Relaxed structures: In5AlN4As2

One point defect at a time was put into In5AlN4As2: N vacancy (site 1 of 4); As vacancy (next to 4 In). The perfect cell has 36 atoms. Its lattice was held, and the atoms relaxed.

In5AlN4As2 (P3m1), relaxed in r2SCAN+D4:
{"group": "P3m1", "cell": {"a": 3.655, "c": 18.816}, "sites": [["Al", "1c", "2/3", "1/3", 0.9807], ["As", "1b", "1/3", "2/3", 0.6217], ["As", "1c", "2/3", "1/3", 0.1112], ["In", "1b", "1/3", "2/3", 0.1838], ["In", "1b", "1/3", "2/3", 0.4803], ["In", "1b", "1/3", "2/3", 0.8423], ["In", "1c", "2/3", "1/3", 0.3318], ["In", "1c", "2/3", "1/3", 0.6948], ["N", "1b", "1/3", "2/3", 0.2979], ["N", "1b", "1/3", "2/3", 0.9589], ["N", "1c", "2/3", "1/3", 0.4472], ["N", "1c", "2/3", "1/3", 0.8095]]}

A neutral N vacancy (site 1 of 4) in In5AlN4As2 (P3m1), 36-atom cell, relaxed in r2SCAN:
{"group": "P31m", "cell": {"a": 6.352, "c": 18.868}, "sites": [["Al", "3c", 0, 0.328, 0.0161], ["As", "1a", 0, 0, 0.3794], ["As", "2b", "1/3", "2/3", 0.38], ["As", "3c", 0, 0.2896, 0.8843], ["In", "1a", 0, 0, 0.1578], ["In", "1a", 0, 0, 0.5234], ["In", "1a", 0, 0, 0.7783], ["In", "2b", "1/3", "2/3", 0.1555], ["In", "2b", "1/3", "2/3", 0.5236], ["In", "2b", "1/3", "2/3", 0.8229], ["In", "3c", 0, 0.3344, 0.3055], ["In", "3c", 0, 0.3452, 0.6734], ["N", "1a", 0, 0, 0.0419], ["N", "2b", "1/3", "2/3", 0.0383], ["N", "2b", "1/3", "2/3", 0.7078], ["N", "3c", 0, 0.3333, 0.5569], ["N", "3c", 0, 0.3344, 0.1908]]}

A neutral N vacancy (site 1 of 4) in In5AlN4As2 (P3m1), 36-atom cell, relaxed in PBEsol:
{"group": "P31m", "cell": {"a": 6.296, "c": 18.983}, "sites": [["Al", "3c", 0, 0.671, 0.9831], ["As", "1a", 0, 0, 0.6193], ["As", "2b", "1/3", "2/3", 0.6197], ["As", "3c", 0, 0.7207, 0.1151], ["In", "1a", 0, 0, 0.2264], ["In", "1a", 0, 0, 0.4751], ["In", "1a", 0, 0, 0.8429], ["In", "2b", "1/3", "2/3", 0.1766], ["In", "2b", "1/3", "2/3", 0.4767], ["In", "2b", "1/3", "2/3", 0.845], ["In", "3c", 0, 0.6538, 0.327], ["In", "3c", 0, 0.6665, 0.6958], ["N", "1a", 0, 0, 0.9579], ["N", "2b", "1/3", "2/3", 0.2908], ["N", "2b", "1/3", "2/3", 0.9616], ["N", "3c", 0, 0.6657, 0.8095], ["N", "3c", 0, 0.6657, 0.4429]]}

A neutral N vacancy (site 1 of 4) in In5AlN4As2 (P3m1), 36-atom cell, relaxed in r2SCAN+D4:
{"group": "P31m", "cell": {"a": 6.33, "c": 18.816}, "sites": [["Al", "3c", 0, 0.3282, 0.0161], ["As", "1a", 0, 0, 0.3796], ["As", "2b", "1/3", "2/3", 0.3803], ["As", "3c", 0, 0.289, 0.8844], ["In", "1a", 0, 0, 0.1578], ["In", "1a", 0, 0, 0.5233], ["In", "1a", 0, 0, 0.778], ["In", "2b", "1/3", "2/3", 0.1554], ["In", "2b", "1/3", "2/3", 0.5236], ["In", "2b", "1/3", "2/3", 0.8229], ["In", "3c", 0, 0.3346, 0.3055], ["In", "3c", 0, 0.3442, 0.6734], ["N", "1a", 0, 0, 0.0419], ["N", "2b", "1/3", "2/3", 0.0382], ["N", "2b", "1/3", "2/3", 0.7078], ["N", "3c", 0, 0.3332, 0.5568], ["N", "3c", 0, 0.3345, 0.1907]]}

A neutral As vacancy (next to 4 In) in In5AlN4As2 (P3m1), 36-atom cell, relaxed in r2SCAN:
{"group": "P31m", "cell": {"a": 6.352, "c": 18.868}, "sites": [["Al", "3c", 0, 0.3357, 0.0229], ["As", "2b", "1/3", "2/3", 0.3723], ["As", "3c", 0, 0.3345, 0.8899], ["In", "1a", 0, 0, 0.1576], ["In", "1a", 0, 0, 0.5055], ["In", "1a", 0, 0, 0.8156], ["In", "2b", "1/3", "2/3", 0.1639], ["In", "2b", "1/3", "2/3", 0.5161], ["In", "2b", "1/3", "2/3", 0.8147], ["In", "3c", 0, 0.2728, 0.3109], ["In", "3c", 0, 0.3323, 0.6643], ["N", "1a", 0, 0, 0.0415], ["N", "1a", 0, 0, 0.702], ["N", "2b", "1/3", "2/3", 0.0447], ["N", "2b", "1/3", "2/3", 0.7014], ["N", "3c", 0, 0.33, 0.1932], ["N", "3c", 0, 0.3346, 0.5498]]}

A neutral As vacancy (next to 4 In) in In5AlN4As2 (P3m1), 36-atom cell, relaxed in PBEsol:
{"group": "P31m", "cell": {"a": 6.296, "c": 18.983}, "sites": [["Al", "3c", 0, 0.6643, 0.9755], ["As", "2b", "1/3", "2/3", 0.6271], ["As", "3c", 0, 0.6652, 0.1093], ["In", "1a", 0, 0, 0.1856], ["In", "1a", 0, 0, 0.4953], ["In", "1a", 0, 0, 0.8423], ["In", "2b", "1/3", "2/3", 0.1867], ["In", "2b", "1/3", "2/3", 0.4844], ["In", "2b", "1/3", "2/3", 0.8359], ["In", "3c", 0, 0.6679, 0.3367], ["In", "3c", 0, 0.7281, 0.6894], ["N", "1a", 0, 0, 0.2981], ["N", "1a", 0, 0, 0.9582], ["N", "2b", "1/3", "2/3", 0.299], ["N", "2b", "1/3", "2/3", 0.9549], ["N", "3c", 0, 0.667, 0.4505], ["N", "3c", 0, 0.6701, 0.8065]]}

A neutral As vacancy (next to 4 In) in In5AlN4As2 (P3m1), 36-atom cell, relaxed in r2SCAN+D4:
{"group": "P31m", "cell": {"a": 6.33, "c": 18.816}, "sites": [["Al", "3c", 0, 0.3358, 0.0231], ["As", "2b", "1/3", "2/3", 0.3724], ["As", "3c", 0, 0.3347, 0.8902], ["In", "1a", 0, 0, 0.1577], ["In", "1a", 0, 0, 0.5041], ["In", "1a", 0, 0, 0.8157], ["In", "2b", "1/3", "2/3", 0.1641], ["In", "2b", "1/3", "2/3", 0.516], ["In", "2b", "1/3", "2/3", 0.8146], ["In", "3c", 0, 0.2722, 0.3112], ["In", "3c", 0, 0.3319, 0.664], ["N", "1a", 0, 0, 0.0414], ["N", "1a", 0, 0, 0.702], ["N", "2b", "1/3", "2/3", 0.0448], ["N", "2b", "1/3", "2/3", 0.7012], ["N", "3c", 0, 0.33, 0.1933], ["N", "3c", 0, 0.334, 0.5495]]}
